Relaxed structures: La3Ir2

In La3Ir2, one La atom in 18 (14-fold site) was replaced by Y or Gd. All runs used one cell of 30 atoms, in which the atoms and the lattice relaxed.

La3Ir2 (R-3), relaxed in PBEsol:
{"group": "R-3", "cell": {"a": 8.813, "c": 17.078}, "sites": [["Ir", "18f", 0.0175, 0.4024, 0.5709], ["La", "3a", 0, 0, 0], ["La", "6c", 0, 0, 0.1983], ["La", "18f", 0.0114, 0.7488, 0.5929]]}

Y substituting for La (14-fold site) in La3Ir2 (R-3), 1 in 18, relaxed in PBEsol:
{"group": "R-3", "cell": {"a": 8.798, "c": 34.195}, "sites": [["Ir", "18f", 0.0182, 0.4004, 0.2147], ["Ir", "18f", 0.0212, 0.4066, 0.7141], ["La", "3b", 0, 0, 0.5], ["La", "6c", 0, 0, 0.0984], ["La", "6c", 0, 0, 0.4008], ["La", "18f", 0.011, 0.747, 0.2035], ["La", "18f", 0.0139, 0.7481, 0.703], ["Y", "3a", 0, 0, 0]]}

Y substituting for La (14-fold site) in La3Ir2 (R-3), 1 in 18, relaxed in r2SCAN:
{"group": "R-3", "cell": {"a": 8.89, "c": 35.098}, "sites": [["Ir", "18f", 0.0176, 0.6224, 0.2142], ["Ir", "18f", 0.0209, 0.6177, 0.7136], ["La", "3b", 0, 0, 0.5], ["La", "6c", 0, 0, 0.0973], ["La", "6c", 0, 0, 0.4018], ["La", "18f", 0.0109, 0.2692, 0.2031], ["La", "18f", 0.0147, 0.2714, 0.7026], ["Y", "3a", 0, 0, 0]]}

Gd substituting for La (14-fold site) in La3Ir2 (R-3), 1 in 18, spin-polarized, relaxed in PBEsol:
{"group": "R-3", "cell": {"a": 8.8, "c": 34.163}, "sites": [["Gd", "3a", 0, 0, 0], ["Ir", "18f", 0.0181, 0.401, 0.2146], ["Ir", "18f", 0.0208, 0.4065, 0.7141], ["La", "3b", 0, 0, 0.5], ["La", "6c", 0, 0, 0.0985], ["La", "6c", 0, 0, 0.4007], ["La", "18f", 0.0112, 0.7477, 0.2035], ["La", "18f", 0.0136, 0.7486, 0.7032]]}

Gd substituting for La (14-fold site) in La3Ir2 (R-3), 1 in 18, spin-polarized, relaxed in r2SCAN:
{"group": "R-3", "cell": {"a": 8.898, "c": 34.933}, "sites": [["Gd", "3a", 0, 0, 0], ["Ir", "18f", 0.0175, 0.6183, 0.2142], ["Ir", "18f", 0.0205, 0.6149, 0.7137], ["La", "3b", 0, 0, 0.5], ["La", "6c", 0, 0, 0.098], ["La", "6c", 0, 0, 0.4011], ["La", "18f", 0.0123, 0.2668, 0.2035], ["La", "18f", 0.0153, 0.2685, 0.7031]]}
